Relaxed structures: Ni5AuSn6

Hydrostatic pressure was applied to Ni5AuSn6. The atoms and the lattice relaxed at each pressure.

Ni5AuSn6 (R-3), relaxed in rev-vdW-DF2 (VASP):
{"group": "R-3", "cell": {"a": 6.992, "c": 15.416}, "sites": [["Au", "3a", 0, 0, 0], ["Ni", "3b", 0, 0, 0.5], ["Ni", "6c", 0, 0, 0.1677], ["Ni", "6c", 0, 0, 0.3334], ["Sn", "18f", 0.0008, 0.6496, 0.9132]]}

Ni5AuSn6 (R-3), relaxed in r2SCAN+rVV10+SOC (our DFT code):
{"group": "R-3", "cell": {"a": 6.931, "c": 15.257}, "sites": [["Au", "3a", 0, 0, 0], ["Ni", "3b", 0, 0, 0.5], ["Ni", "6c", 0, 0, 0.1678], ["Ni", "6c", 0, 0, 0.3333], ["Sn", "18f", 0.0006, 0.65, 0.9133]]}

Ni5AuSn6 (R-3), relaxed in TM (VASP):
{"group": "R-3", "cell": {"a": 6.918, "c": 15.228}, "sites": [["Au", "3a", 0, 0, 0], ["Ni", "3b", 0, 0, 0.5], ["Ni", "6c", 0, 0, 0.1671], ["Ni", "6c", 0, 0, 0.3333], ["Sn", "18f", 0.001, 0.6503, 0.9131]]}

Ni5AuSn6 (R-3), relaxed in HSE06 (our DFT code):
{"group": "R-3", "cell": {"a": 6.919, "c": 15.435}, "sites": [["Au", "3a", 0, 0, 0], ["Ni", "3b", 0, 0, 0.5], ["Ni", "6c", 0, 0, 0.1671], ["Ni", "6c", 0, 0, 0.3332], ["Sn", "18f", 0.0008, 0.6485, 0.9132]]}

Ni5AuSn6 (R-3), relaxed in LDA (SIESTA):
{"group": "R-3", "cell": {"a": 6.909, "c": 15.065}, "sites": [["Au", "3a", 0, 0, 0], ["Ni", "3b", 0, 0, 0.5], ["Ni", "6c", 0, 0, 0.1679], ["Ni", "6c", 0, 0, 0.3334], ["Sn", "18f", 0.0008, 0.6494, 0.913]]}

Ni5AuSn6 (R-3), at 4 GPa, relaxed in r2SCAN (our DFT code):
{"group": "R-3", "cell": {"a": 6.888, "c": 15.196}, "sites": [["Au", "3a", 0, 0, 0], ["Ni", "3b", 0, 0, 0.5], ["Ni", "6c", 0, 0, 0.1677], ["Ni", "6c", 0, 0, 0.3333], ["Sn", "18f", 0.0006, 0.6496, 0.9131]]}

Ni5AuSn6 (R-3), at 4 GPa, relaxed in PBEsol (our DFT code):
{"group": "R-3", "cell": {"a": 6.857, "c": 15.116}, "sites": [["Au", "3a", 0, 0, 0], ["Ni", "3b", 0, 0, 0.5], ["Ni", "6c", 0, 0, 0.1676], ["Ni", "6c", 0, 0, 0.3333], ["Sn", "18f", 0.0008, 0.65, 0.9132]]}

Ni5AuSn6 (R-3), at 4 GPa, relaxed in r2SCAN+rVV10+SOC (our DFT code):
{"group": "R-3", "cell": {"a": 6.858, "c": 15.129}, "sites": [["Au", "3a", 0, 0, 0], ["Ni", "3b", 0, 0, 0.5], ["Ni", "6c", 0, 0, 0.1677], ["Ni", "6c", 0, 0, 0.3333], ["Sn", "18f", 0.0007, 0.6501, 0.9132]]}

Ni5AuSn6 (R-3), at 4 GPa, relaxed in HSE06 (our DFT code):
{"group": "R-3", "cell": {"a": 6.842, "c": 15.303}, "sites": [["Au", "3a", 0, 0, 0], ["Ni", "3b", 0, 0, 0.5], ["Ni", "6c", 0, 0, 0.1669], ["Ni", "6c", 0, 0, 0.3331], ["Sn", "18f", 0.0008, 0.6488, 0.9132]]}

Ni5AuSn6 (R-3), at 4 GPa, relaxed in LDA (SIESTA):
{"group": "R-3", "cell": {"a": 6.838, "c": 14.957}, "sites": [["Au", "3a", 0, 0, 0], ["Ni", "3b", 0, 0, 0.5], ["Ni", "6c", 0, 0, 0.1677], ["Ni", "6c", 0, 0, 0.3334], ["Sn", "18f", 0.0008, 0.6496, 0.913]]}

Ni5AuSn6 (R-3), at 8 GPa, relaxed in r2SCAN (our DFT code):
{"group": "R-3", "cell": {"a": 6.821, "c": 15.08}, "sites": [["Au", "3a", 0, 0, 0], ["Ni", "3b", 0, 0, 0.5], ["Ni", "6c", 0, 0, 0.1676], ["Ni", "6c", 0, 0, 0.3333], ["Sn", "18f", 0.0007, 0.6497, 0.9131]]}

Ni5AuSn6 (R-3), at 8 GPa, relaxed in PBEsol (our DFT code):
{"group": "R-3", "cell": {"a": 6.792, "c": 15.005}, "sites": [["Au", "3a", 0, 0, 0], ["Ni", "3b", 0, 0, 0.5], ["Ni", "6c", 0, 0, 0.1675], ["Ni", "6c", 0, 0, 0.3333], ["Sn", "18f", 0.0008, 0.6502, 0.9132]]}

Ni5AuSn6 (R-3), at 8 GPa, relaxed in r2SCAN+rVV10+SOC (our DFT code):
{"group": "R-3", "cell": {"a": 6.795, "c": 15.019}, "sites": [["Au", "3a", 0, 0, 0], ["Ni", "3b", 0, 0, 0.5], ["Ni", "6c", 0, 0, 0.1675], ["Ni", "6c", 0, 0, 0.3333], ["Sn", "18f", 0.0007, 0.6503, 0.9132]]}

Ni5AuSn6 (R-3), at 8 GPa, relaxed in HSE06 (our DFT code):
{"group": "R-3", "cell": {"a": 6.776, "c": 15.187}, "sites": [["Au", "3a", 0, 0, 0], ["Ni", "3b", 0, 0, 0.5], ["Ni", "6c", 0, 0, 0.1668], ["Ni", "6c", 0, 0, 0.3331], ["Sn", "18f", 0.0009, 0.6489, 0.9132]]}

Ni5AuSn6 (R-3), at 8 GPa, relaxed in LDA (SIESTA):
{"group": "R-3", "cell": {"a": 6.776, "c": 14.86}, "sites": [["Au", "3a", 0, 0, 0], ["Ni", "3b", 0, 0, 0.5], ["Ni", "6c", 0, 0, 0.1676], ["Ni", "6c", 0, 0, 0.3333], ["Sn", "18f", 0.0008, 0.6498, 0.913]]}

Ni5AuSn6 (R-3), at 12 GPa, relaxed in r2SCAN (our DFT code):
{"group": "R-3", "cell": {"a": 6.763, "c": 14.978}, "sites": [["Au", "3a", 0, 0, 0], ["Ni", "3b", 0, 0, 0.5], ["Ni", "6c", 0, 0, 0.1675], ["Ni", "6c", 0, 0, 0.3333], ["Sn", "18f", 0.0007, 0.6499, 0.9131]]}

Ni5AuSn6 (R-3), at 12 GPa, relaxed in PBEsol (our DFT code):
{"group": "R-3", "cell": {"a": 6.735, "c": 14.907}, "sites": [["Au", "3a", 0, 0, 0], ["Ni", "3b", 0, 0, 0.5], ["Ni", "6c", 0, 0, 0.1674], ["Ni", "6c", 0, 0, "1/3"], ["Sn", "18f", 0.0008, 0.6503, 0.9132]]}

Ni5AuSn6 (R-3), at 12 GPa, relaxed in rev-vdW-DF2 (VASP):
{"group": "R-3", "cell": {"a": 6.775, "c": 15.048}, "sites": [["Au", "3a", 0, 0, 0], ["Ni", "3b", 0, 0, 0.5], ["Ni", "6c", 0, 0, 0.1672], ["Ni", "6c", 0, 0, 0.3333], ["Sn", "18f", 0.0009, 0.65, 0.9132]]}

Ni5AuSn6 (R-3), at 12 GPa, relaxed in r2SCAN+rVV10+SOC (our DFT code):
{"group": "R-3", "cell": {"a": 6.739, "c": 14.921}, "sites": [["Au", "3a", 0, 0, 0], ["Ni", "3b", 0, 0, 0.5], ["Ni", "6c", 0, 0, 0.1674], ["Ni", "6c", 0, 0, 0.3333], ["Sn", "18f", 0.0007, 0.6503, 0.9132]]}

Ni5AuSn6 (R-3), at 12 GPa, relaxed in TM (VASP):
{"group": "R-3", "cell": {"a": 6.733, "c": 14.895}, "sites": [["Au", "3a", 0, 0, 0], ["Ni", "3b", 0, 0, 0.5], ["Ni", "6c", 0, 0, 0.1675], ["Ni", "6c", 0, 0, 0.3338], ["Sn", "18f", 0.0012, 0.6512, 0.913]]}

Ni5AuSn6 (R-3), at 12 GPa, relaxed in HSE06 (our DFT code):
{"group": "R-3", "cell": {"a": 6.718, "c": 15.084}, "sites": [["Au", "3a", 0, 0, 0], ["Ni", "3b", 0, 0, 0.5], ["Ni", "6c", 0, 0, 0.1666], ["Ni", "6c", 0, 0, 0.3332], ["Sn", "18f", 0.001, 0.6491, 0.9132]]}

Ni5AuSn6 (R-3), at 12 GPa, relaxed in LDA (SIESTA):
{"group": "R-3", "cell": {"a": 6.721, "c": 14.776}, "sites": [["Au", "3a", 0, 0, 0], ["Ni", "3b", 0, 0, 0.5], ["Ni", "6c", 0, 0, 0.1675], ["Ni", "6c", 0, 0, 0.3334], ["Sn", "18f", 0.0008, 0.6498, 0.913]]}
